Tetragonal Fe5Sn4Si from first principles

Fe5Sn4Si was modelled from Fe5Al4Si (P4/mmm) by replacing Al by Sn.

Our DFT code relaxed the cell in PBEsol, with our DFT code's soft PAW datasets, plane waves to 420 eV, Gaussian smearing of 0.1 eV. That geometry also served for the hybrid HSE06 (our DFT code). A copy was also relaxed with the machine-learned potential PET-OMat-S.

Computing times, on virtual CPUs of a shared AMD EPYC server
Method | k-points | One run
PBEsol (our DFT code) | 12×12×2 | 87 s on 1 CPU
r2SCAN (GPAW) | 12×12×2 | not given
HSE06 (our DFT code) | 11×11×2 | 52 s on 12 CPUs
PET-OMat-S | n/a | under 1 s on 1 CPU
PBEsol+DMFT (w2dynamics) | 12×12×2 | not given
One run is the wall time to compute the 10-atom cell from scratch, at fixed geometry with those k-points, plus any analysis of its bands, orbitals and charges, which differs between methods. DMFT's k-points and times are for primitive cells, which can have fewer atoms, and one run covers its bands and all the iterations of its loop.

HSE06 tends to make a metal's bands too wide and its moments too large, so a GGA is often nearer to measurement. The spins were started parallel, and another order may lie lower.

The crystal is tetragonal (P4/mmm). Its primitive cell in JSON:
{"lattice_angstrom": [[2.9889, 0.0, 0.0], [0.0, 2.9889, 0.0], [0.0, 0.0, 15.4213]], "species": ["Sn", "Sn", "Sn", "Sn", "Si", "Fe", "Fe", "Fe", "Fe", "Fe"], "fractional": [[0.5, 0.5, 0.1035], [0.5, 0.5, 0.8965], [0.5, 0.5, 0.3101], [0.5, 0.5, 0.6899], [0.5, 0.5, 0.5], [0.0, 0.0, 0.0], [0.0, 0.0, 0.2081], [0.0, 0.0, 0.7919], [0.0, 0.0, 0.4168], [0.0, 0.0, 0.5832]]}

Property | PBEsol | HSE06 | PET-OMat-S
Formation energy (eV/atom) | 0.112 | n/a | 0.203
Spin moment per atom (μB) | 0.04 | 0.92 | n/a
Volume per atom (Å³) | 13.78 | n/a | 14.56
Bulk modulus (GPa) | n/a | n/a | 111

It has no band gap in PBEsol, and the states at the Fermi level are mainly Fe d. It has none in HSE06 either. Local-orbital LDA in the program CP2K has no result, as it didn't converge within the allowed steps. Dynamical mean-field theory (PBEsol+DMFT in w2dynamics; U = 6.6 eV and J = 0.82 eV on Fe d) describes the paramagnet at 600 K. Such results depend on U and J. The paramagnet is a Fermi liquid. It has a mass enhancement of 1.8 and no large unscreened d moment.

At 0 K, PBEsol finds no imaginary vibration at the zone centre, though PET-OMat-S finds it unstable, with imaginary vibration in a supercell of 40 atoms (down to 102i cm⁻¹). In PBEsol it is unstable against its elements.